Relaxed structures: Rb2MgHgF6

In Rb2MgHgF6, every Hg atom was replaced by Zn or Cd. Each began in the structure of Rb2MgHgF6, and the atoms and the lattice relaxed within its symmetry.

Rb2MgHgF6 (Fm-3m), relaxed in mBEEF (VASP):
{"group": "Fm-3m", "cell": {"a": 8.643}, "sites": [["F", "24e", 0, 0, 0.2315], ["Hg", "4b", 0, 0, 0.5], ["Mg", "4a", 0, 0, 0], ["Rb", "8c", 0.25, 0.25, 0.25]]}

Rb2MgHgF6 (Fm-3m), relaxed in WC (SIESTA):
{"group": "Fm-3m", "cell": {"a": 8.59}, "sites": [["F", "24e", 0, 0, 0.2333], ["Hg", "4b", 0, 0, 0.5], ["Mg", "4a", 0, 0, 0], ["Rb", "8c", 0.25, 0.25, 0.25]]}

Rb2MgZnF6 (Fm-3m), relaxed in LDA (GPAW):
{"group": "Fm-3m", "cell": {"a": 8.001}, "sites": [["F", "24e", 0, 0, 0.2479], ["Mg", "4a", 0, 0, 0], ["Rb", "8c", 0.25, 0.25, 0.25], ["Zn", "4b", 0, 0, 0.5]]}

Rb2MgZnF6 (Fm-3m), relaxed in WC (SIESTA):
{"group": "Fm-3m", "cell": {"a": 8.194}, "sites": [["F", "24e", 0, 0, 0.2483], ["Mg", "4a", 0, 0, 0], ["Rb", "8c", 0.25, 0.25, 0.25], ["Zn", "4b", 0, 0, 0.5]]}

Rb2MgCdF6 (Fm-3m), relaxed in r2SCAN (VASP):
{"group": "Fm-3m", "cell": {"a": 8.449}, "sites": [["Cd", "4b", 0, 0, 0.5], ["F", "24e", 0, 0, 0.2356], ["Mg", "4a", 0, 0, 0], ["Rb", "8c", 0.25, 0.25, 0.25]]}

Rb2MgCdF6 (Fm-3m), relaxed in LDA (GPAW):
{"group": "Fm-3m", "cell": {"a": 8.279}, "sites": [["Cd", "4b", 0, 0, 0.5], ["F", "24e", 0, 0, 0.2368], ["Mg", "4a", 0, 0, 0], ["Rb", "8c", 0.25, 0.25, 0.25]]}

Rb2MgCdF6 (Fm-3m), relaxed in mBEEF (VASP):
{"group": "Fm-3m", "cell": {"a": 8.538}, "sites": [["Cd", "4b", 0, 0, 0.5], ["F", "24e", 0, 0, 0.2354], ["Mg", "4a", 0, 0, 0], ["Rb", "8c", 0.25, 0.25, 0.25]]}

Rb2MgCdF6 (Fm-3m), relaxed in WC (SIESTA):
{"group": "Fm-3m", "cell": {"a": 8.476}, "sites": [["Cd", "4b", 0, 0, 0.5], ["F", "24e", 0, 0, 0.2374], ["Mg", "4a", 0, 0, 0], ["Rb", "8c", 0.25, 0.25, 0.25]]}
